Relaxed structures: Au

Superlattices of Au and Pt were built with (001) interfaces. Each has n planes of Au and then n of Pt, and n was varied. Each stands free: its atoms and lattice relaxed, so the two kinds of layer share one in-plane lattice. The two pure crystals are given unstrained, in the same structure.

Au (Fm-3m), relaxed in vdW-DF2 (SIESTA):
{"group": "Fm-3m", "cell": {"a": 4.359}, "sites": [["Au", "4a", 0, 0, 0]]}

PtAu (P4/mmm), 1 + 1 superlattice, relaxed in r2SCAN (our DFT code):
{"group": "P4/mmm", "cell": {"a": 2.828, "c": 4.083}, "sites": [["Au", "1d", 0.5, 0.5, 0.5], ["Pt", "1a", 0, 0, 0]]}

PtAu (P4/mmm), 1 + 1 superlattice, relaxed in PBEsol (our DFT code):
{"group": "P4/mmm", "cell": {"a": 2.813, "c": 4.033}, "sites": [["Au", "1d", 0.5, 0.5, 0.5], ["Pt", "1a", 0, 0, 0]]}

PtAu (P4/mmm), 1 + 1 superlattice, relaxed in LDA (Quantum ESPRESSO):
{"group": "P4/mmm", "cell": {"a": 2.791, "c": 3.997}, "sites": [["Au", "1d", 0.5, 0.5, 0.5], ["Pt", "1a", 0, 0, 0]]}

PtAu (P4/mmm), 1 + 1 superlattice, relaxed in r2SCAN+SOC (our DFT code):
{"group": "P4/mmm", "cell": {"a": 2.827, "c": 4.069}, "sites": [["Au", "1d", 0.5, 0.5, 0.5], ["Pt", "1a", 0, 0, 0]]}

PtAu (P4/mmm), 1 + 1 superlattice, relaxed in vdW-DF2 (SIESTA):
{"group": "P4/mmm", "cell": {"a": 2.948, "c": 4.389}, "sites": [["Au", "1d", 0.5, 0.5, 0.5], ["Pt", "1a", 0, 0, 0]]}

PtAu (P4/nmm), 2 + 2 superlattice, relaxed in r2SCAN (our DFT code):
{"group": "P4/nmm", "origin": 2, "cell": {"a": 2.828, "c": 8.183}, "sites": [["Au", "2c", 0.25, 0.25, 0.6311], ["Pt", "2c", 0.25, 0.25, 0.1175]]}

PtAu (P4/nmm), 2 + 2 superlattice, relaxed in PBEsol (our DFT code):
{"group": "P4/nmm", "origin": 2, "cell": {"a": 2.813, "c": 8.083}, "sites": [["Au", "2c", 0.25, 0.25, 0.6305], ["Pt", "2c", 0.25, 0.25, 0.118]]}

PtAu (P4/nmm), 2 + 2 superlattice, relaxed in LDA (Quantum ESPRESSO):
{"group": "P4/nmm", "origin": 2, "cell": {"a": 2.791, "c": 8.007}, "sites": [["Au", "2c", 0.25, 0.25, 0.6302], ["Pt", "2c", 0.25, 0.25, 0.1184]]}

PtAu (P4/mmm), 3 + 3 superlattice, relaxed in r2SCAN (our DFT code):
{"group": "P4/mmm", "cell": {"a": 2.837, "c": 12.216}, "sites": [["Au", "1b", 0, 0, 0.5], ["Au", "2h", 0.5, 0.5, 0.3241], ["Pt", "1c", 0.5, 0.5, 0], ["Pt", "2g", 0, 0, 0.156]]}

PtAu (P4/mmm), 3 + 3 superlattice, relaxed in PBEsol (our DFT code):
{"group": "P4/mmm", "cell": {"a": 2.812, "c": 12.134}, "sites": [["Au", "1b", 0, 0, 0.5], ["Au", "2h", 0.5, 0.5, 0.3251], ["Pt", "1c", 0.5, 0.5, 0], ["Pt", "2g", 0, 0, 0.157]]}

PtAu (P4/mmm), 3 + 3 superlattice, relaxed in LDA (Quantum ESPRESSO):
{"group": "P4/mmm", "cell": {"a": 2.79, "c": 12.027}, "sites": [["Au", "1b", 0, 0, 0.5], ["Au", "2h", 0.5, 0.5, 0.3257], ["Pt", "1c", 0.5, 0.5, 0], ["Pt", "2g", 0, 0, 0.1576]]}

PtAu (P4/nmm), 4 + 4 superlattice, relaxed in r2SCAN (our DFT code):
{"group": "P4/nmm", "origin": 2, "cell": {"a": 2.834, "c": 16.309}, "sites": [["Au", "2c", 0.25, 0.25, 0.4338], ["Au", "2c", 0.25, 0.25, 0.6983], ["Pt", "2c", 0.25, 0.25, 0.1755], ["Pt", "2c", 0.25, 0.25, 0.9418]]}

PtAu (P4/nmm), 4 + 4 superlattice, relaxed in PBEsol (our DFT code):
{"group": "P4/nmm", "origin": 2, "cell": {"a": 2.815, "c": 16.15}, "sites": [["Au", "2c", 0.25, 0.25, 0.4342], ["Au", "2c", 0.25, 0.25, 0.6971], ["Pt", "2c", 0.25, 0.25, 0.1767], ["Pt", "2c", 0.25, 0.25, 0.9413]]}

PtAu (P4/nmm), 4 + 4 superlattice, relaxed in LDA (Quantum ESPRESSO):
{"group": "P4/nmm", "origin": 2, "cell": {"a": 2.793, "c": 16.004}, "sites": [["Au", "2c", 0.25, 0.25, 0.4345], ["Au", "2c", 0.25, 0.25, 0.6964], ["Pt", "2c", 0.25, 0.25, 0.1774], ["Pt", "2c", 0.25, 0.25, 0.941]]}
